Relaxed structures: ZrTi3Si4

Hydrostatic pressure was applied to ZrTi3Si4. The atoms and the lattice relaxed at each pressure.

ZrTi3Si4 (Pmm2), at 5 GPa, relaxed in PBE (VASP):
{"group": "Pmm2", "cell": {"a": 3.669, "b": 7.623, "c": 4.269}, "sites": [["Si", "2g", 0, 0.2434, 0.5508], ["Si", "2h", 0.5, 0.2396, 0.0508], ["Ti", "1a", 0, 0, 0.0507], ["Ti", "1c", 0.5, 0, 0.5507], ["Ti", "1d", 0.5, 0.5, 0.5506], ["Zr", "1b", 0, 0.5, 0.0507]]}

ZrTi3Si4 (started in Pmm2), at 10 GPa, relaxed in PBE (VASP):
{"group": "Pmmm", "cell": {"a": 3.642, "b": 4.183, "c": 7.581}, "sites": [["Si", "2q", 0, 0, 0.2432], ["Si", "2t", 0.5, 0.5, 0.2399], ["Ti", "1b", 0.5, 0, 0], ["Ti", "1d", 0.5, 0, 0.5], ["Ti", "1e", 0, 0.5, 0], ["Zr", "1g", 0, 0.5, 0.5]]}

ZrTi3Si4 (Pmm2), at 15 GPa, relaxed in PBE (VASP):
{"group": "Pmm2", "cell": {"a": 3.623, "b": 7.548, "c": 4.099}, "sites": [["Si", "2g", 0, 0.243, 0.5507], ["Si", "2h", 0.5, 0.2402, 0.0508], ["Ti", "1a", 0, 0, 0.0508], ["Ti", "1c", 0.5, 0, 0.5508], ["Ti", "1d", 0.5, 0.5, 0.5507], ["Zr", "1b", 0, 0.5, 0.0507]]}
